Relaxed structures: Sn3Ge5Se5Te3

One point defect at a time was put into Sn3Ge5Se5Te3: Se vacancy (site 1 of 4); Se vacancy (site 4 of 4). The perfect cell has 32 atoms. Its lattice was held, and the atoms relaxed.

Sn3Ge5Se5Te3 (Cm), relaxed in rVV10:
{"group": "Cm", "cell": {"a": 9.344, "b": 8.335, "c": 12.571, "beta": 111.72}, "sites": [["Ge", "2a", 0.0065, 0.5, 0.8586], ["Ge", "2a", 0.0097, 0, 0.8618], ["Ge", "2a", 0.1271, 0, 0.3758], ["Ge", "4b", 0.1106, 0.2522, 0.6165], ["Se", "2a", 0.4404, 0, 0.64], ["Se", "2a", 0.4487, 0.5, 0.6427], ["Se", "2a", 0.4601, 0.5, 0.1562], ["Se", "4b", 0.3094, 0.2383, 0.3645], ["Sn", "2a", 0.1319, 0.5, 0.3997], ["Sn", "4b", 0.2348, 0.2592, 0.1261], ["Te", "2a", 0.4638, 0, 0.1452], ["Te", "4b", 0.3011, 0.2521, 0.8528]]}

A neutral Se vacancy (site 1 of 4) in Sn3Ge5Se5Te3 (Cm), 32-atom cell, relaxed in r2SCAN+rVV10:
31
Lattice="0 8.0806 0 9.3215 0 0.0134 -0.0159 4.0403 -11.4101" pbc="T T T"
Ge 8.511 4.048 -9.836
Ge 3.891 4.083 -9.826
Ge 3.86 8.08 -9.77
Ge 8.504 8.111 -9.8
Te 1.036 6.067 -9.733
Te 5.77 6.095 -9.686
Te 1.077 10.113 -9.693
Te 5.713 10.102 -9.693
Se 3.408 4.069 -7.351
Se 8.044 4.045 -7.292
Se 3.361 8.087 -7.272
Se 8.092 8.107 -7.291
Ge 1.758 6.062 -7.112
Ge 6.43 6.076 -6.999
Ge 1.717 10.139 -6.981
Ge 6.431 10.095 -7.033
Sn 0.934 4.523 -4.638
Sn 5.272 8.085 -4.561
Ge 5.234 3.952 -4.449
Se 3.516 2.095 -4.131
Se 3.476 5.867 -4.111
Se 8.335 6.408 -4.062
Ge 0.221 8.639 -3.872
Se 6.085 3.784 -2.058
Te 0.97 3.912 -1.76
Sn 7.987 1.717 -1.652
Te 5.643 7.929 -1.672
Se 1.364 8.009 -1.666
Sn 3.2 1.937 -1.389
Sn 7.767 5.814 -1.431
Sn 3.156 5.957 -1.378

A neutral Se vacancy (site 1 of 4) in Sn3Ge5Se5Te3 (Cm), 32-atom cell, relaxed in rVV10:
31
Lattice="0 8.3352 0 9.3436 0 0.0082 -0.0093 4.1676 -11.6787" pbc="T T T"
Ge 8.563 4.189 -10.065
Ge 3.917 4.217 -10.014
Te 1.109 6.27 -9.988
Ge 3.902 8.341 -10.002
Ge 8.558 8.376 -9.987
Te 1.147 10.447 -9.957
Te 5.848 6.294 -9.948
Te 5.788 10.432 -9.949
Se 3.482 4.201 -7.473
Se 8.131 4.175 -7.46
Se 3.446 8.351 -7.442
Se 8.181 8.372 -7.413
Ge 1.782 6.277 -7.274
Ge 6.467 6.255 -7.185
Ge 1.765 10.445 -7.177
Ge 6.475 10.423 -7.211
Sn 0.9 4.596 -4.689
Sn 5.349 8.387 -4.591
Ge 5.217 4.09 -4.515
Se 3.469 2.148 -4.236
Se 3.442 6.089 -4.249
Se 8.25 6.537 -4.187
Ge 0.235 8.786 -4.098
Se 5.975 3.923 -2.036
Sn 7.976 1.797 -1.846
Te 0.93 4.052 -1.761
Se 1.253 8.247 -1.735
Te 5.626 8.204 -1.645
Sn 7.732 5.998 -1.453
Sn 3.144 6.157 -1.457
Sn 3.144 1.983 -1.433

A neutral Se vacancy (site 4 of 4) in Sn3Ge5Se5Te3 (Cm), 32-atom cell, relaxed in r2SCAN+rVV10:
31
Lattice="0 8.0806 0 9.3215 0 0.0134 -0.0159 4.0403 -11.4101" pbc="T T T"
Ge 8.542 3.873 -9.873
Ge 3.885 3.882 -9.774
Te 0.946 6.005 -9.842
Ge 8.491 8.098 -9.828
Te 5.82 5.873 -9.66
Ge 3.722 7.654 -9.676
Te 1.17 10.006 -9.658
Te 5.505 9.817 -9.413
Ge 2.285 6.71 -7.558
Se 8.216 3.909 -7.352
Se 3.265 4.336 -7.364
Se 8.153 8.002 -7.318
Ge 6.543 6.028 -6.992
Ge 1.414 2.68 -6.9
Ge 6.548 9.97 -6.847
Sn 5.207 8.07 -4.591
Sn 0.659 4.127 -4.475
Ge 5.193 4.045 -4.339
Ge 0.67 8.115 -4.271
Se 3.487 2.123 -4.153
Se 8.237 1.945 -4.121
Se 3.463 5.955 -4.097
Se 8.212 6.203 -4.118
Se 5.812 4.04 -1.846
Se 1.163 8.081 -1.759
Te 1.063 4.06 -1.651
Te 5.719 8.092 -1.732
Sn 7.731 2.117 -1.423
Sn 7.716 5.988 -1.399
Sn 3.083 1.978 -1.323
Sn 3.1 6.151 -1.333

A neutral Se vacancy (site 4 of 4) in Sn3Ge5Se5Te3 (Cm), 32-atom cell, relaxed in rVV10:
31
Lattice="0 8.3352 0 9.3436 0 0.0082 -0.0093 4.1676 -11.6787" pbc="T T T"
Ge 8.606 3.994 -10.08
Ge 3.944 4.005 -10.017
Te 1.069 6.166 -10.033
Ge 8.585 8.32 -10.04
Te 5.872 6.097 -9.949
Te 1.258 10.312 -9.876
Te 5.63 10.135 -9.756
Ge 3.738 7.928 -9.72
Se 8.266 4.037 -7.507
Se 3.41 4.378 -7.505
Ge 2.273 6.771 -7.546
Se 8.235 8.241 -7.479
Ge 6.54 6.234 -7.225
Ge 1.502 2.68 -7.088
Ge 6.579 10.288 -7.104
Sn 5.263 8.348 -4.673
Sn 0.64 4.278 -4.584
Ge 5.189 4.188 -4.437
Ge 0.605 8.379 -4.357
Se 8.172 2.031 -4.261
Se 3.443 2.183 -4.304
Se 3.426 6.189 -4.268
Se 8.146 6.401 -4.235
Se 5.727 4.186 -1.868
Se 1.074 8.361 -1.779
Te 1.022 4.209 -1.664
Te 5.693 8.372 -1.716
Sn 7.724 2.212 -1.492
Sn 3.065 2.056 -1.429
Sn 7.694 6.188 -1.448
Sn 3.076 6.372 -1.443
